Relaxed structures: ZrMoSi

Films of ZrMoSi with (100) faces were cut to different thicknesses. Each has the bulk's composition, and bare surfaces. The in-plane lattice was held at the bulk's, and all atoms relaxed.

The (100) surface of ZrMoSi (Pnma), 3.5 Å film, relaxed in r2SCAN:
6
Lattice="3.5219 0 0 0 8.2201 0 0 0 15.866" pbc="T T F"
Zr 0.88 5.586 6.712
Mo 0.88 0.434 7.491
Si 0.88 2.946 7.539
Si 2.641 7.056 8.327
Mo 2.641 4.544 8.374
Zr 2.641 1.476 9.154

The (100) surface of ZrMoSi (Pnma), 3.5 Å film, relaxed in PBEsol:
6
Lattice="3.4907 0 0 0 8.1718 0 0 0 15.866" pbc="T T F"
Zr 0.873 5.598 6.735
Mo 0.873 0.405 7.518
Si 0.873 2.911 7.451
Mo 2.618 4.491 8.348
Si 2.618 6.997 8.415
Zr 2.618 1.512 9.131

The (100) surface of ZrMoSi (Pnma), 6.9 Å film, relaxed in r2SCAN:
12
Lattice="3.5219 0 0 0 8.2201 0 0 0 19.3372" pbc="T T F"
Zr 0.88 5.437 6.763
Mo 0.88 0.497 7.306
Si 0.88 2.953 7.865
Si 2.641 7.144 7.861
Mo 2.641 4.638 8.726
Zr 2.641 1.359 9.329
Zr 0.88 6.862 10.008
Mo 0.88 3.583 10.611
Si 0.88 1.076 11.476
Si 2.641 5.267 11.472
Mo 2.641 7.723 12.031
Zr 2.641 2.783 12.574

The (100) surface of ZrMoSi (Pnma), 6.9 Å film, relaxed in PBEsol:
12
Lattice="3.4907 0 0 0 8.1718 0 0 0 19.3372" pbc="T T F"
Zr 0.873 5.426 6.779
Mo 0.873 0.487 7.303
Si 0.873 2.935 7.853
Si 2.618 7.096 7.903
Mo 2.618 4.615 8.747
Zr 2.618 1.354 9.322
Zr 0.873 6.818 10.015
Mo 0.873 3.557 10.59
Si 0.873 1.076 11.434
Si 2.618 5.236 11.485
Mo 2.618 7.685 12.034
Zr 2.618 2.746 12.559

The (100) surface of ZrMoSi (Pnma), 10.4 Å film, relaxed in r2SCAN:
18
Lattice="3.5219 0 0 0 8.2201 0 0 0 22.8084" pbc="T T F"
Zr 0.88 5.5 6.713
Mo 0.88 0.479 7.301
Si 0.88 2.954 7.812
Si 2.641 7.144 7.887
Mo 2.641 4.638 8.717
Zr 2.641 1.373 9.327
Zr 0.88 6.831 9.994
Mo 0.88 3.607 10.555
Si 2.641 5.212 11.352
Si 0.88 1.102 11.456
Mo 2.641 7.717 12.253
Zr 2.641 2.721 12.815
Zr 0.88 5.483 13.481
Mo 0.88 0.528 14.092
Si 0.88 3.034 14.922
Si 2.641 7.064 14.997
Mo 2.641 4.589 15.508
Zr 2.641 1.389 16.096

The (100) surface of ZrMoSi (Pnma), 10.4 Å film, relaxed in PBEsol:
18
Lattice="3.4907 0 0 0 8.1718 0 0 0 22.8084" pbc="T T F"
Zr 0.873 5.48 6.746
Mo 0.873 0.473 7.31
Si 0.873 2.931 7.821
Si 2.618 7.098 7.934
Mo 2.618 4.612 8.736
Zr 2.618 1.367 9.337
Zr 0.873 6.79 10.008
Mo 0.873 3.58 10.549
Si 0.873 1.098 11.446
Si 2.618 5.183 11.362
Mo 2.618 7.666 12.259
Zr 2.618 2.704 12.8
Zr 0.873 5.453 13.472
Mo 0.873 0.526 14.073
Si 0.873 3.013 14.874
Si 2.618 7.017 14.987
Mo 2.618 4.559 15.499
Zr 2.618 1.394 16.063

The (100) surface of ZrMoSi (Pnma), 13.9 Å film, relaxed in r2SCAN:
24
Lattice="3.5219 0 0 0 8.2201 0 0 0 26.2797" pbc="T T F"
Zr 0.88 5.482 6.702
Mo 0.88 0.47 7.301
Si 0.88 2.946 7.808
Si 2.641 7.132 7.866
Mo 2.641 4.63 8.705
Zr 2.641 1.37 9.318
Zr 0.88 6.82 9.966
Mo 0.88 3.599 10.55
Si 2.641 5.206 11.349
Si 0.88 1.121 11.448
Mo 2.641 7.715 12.222
Zr 2.641 2.731 12.824
Zr 0.88 5.49 13.455
Mo 0.88 0.505 14.057
Si 2.641 7.099 14.832
Si 0.88 3.014 14.93
Mo 2.641 4.621 15.73
Zr 2.641 1.4 16.314
Zr 0.88 6.85 16.962
Mo 0.88 3.59 17.574
Si 0.88 1.088 18.414
Si 2.641 5.274 18.471
Mo 2.641 7.75 18.979
Zr 2.641 2.739 19.578

The (100) surface of ZrMoSi (Pnma), 13.9 Å film, relaxed in PBEsol:
24
Lattice="3.4907 0 0 0 8.1718 0 0 0 26.2797" pbc="T T F"
Zr 0.873 5.468 6.741
Mo 0.873 0.467 7.319
Si 0.873 2.927 7.825
Si 2.618 7.088 7.923
Mo 2.618 4.606 8.736
Zr 2.618 1.365 9.337
Zr 0.873 6.783 9.994
Mo 0.873 3.576 10.552
Si 0.873 1.12 11.449
Si 2.618 5.179 11.368
Mo 2.618 7.666 12.233
Zr 2.618 2.716 12.827
Zr 0.873 5.456 13.452
Mo 0.873 0.506 14.047
Si 2.618 7.052 14.83
Si 0.873 2.992 14.912
Mo 2.618 4.595 15.728
Zr 2.618 1.388 16.286
Zr 0.873 6.806 16.943
Mo 0.873 3.566 17.544
Si 0.873 1.083 18.356
Si 2.618 5.244 18.455
Mo 2.618 7.705 18.961
Zr 2.618 2.704 19.539
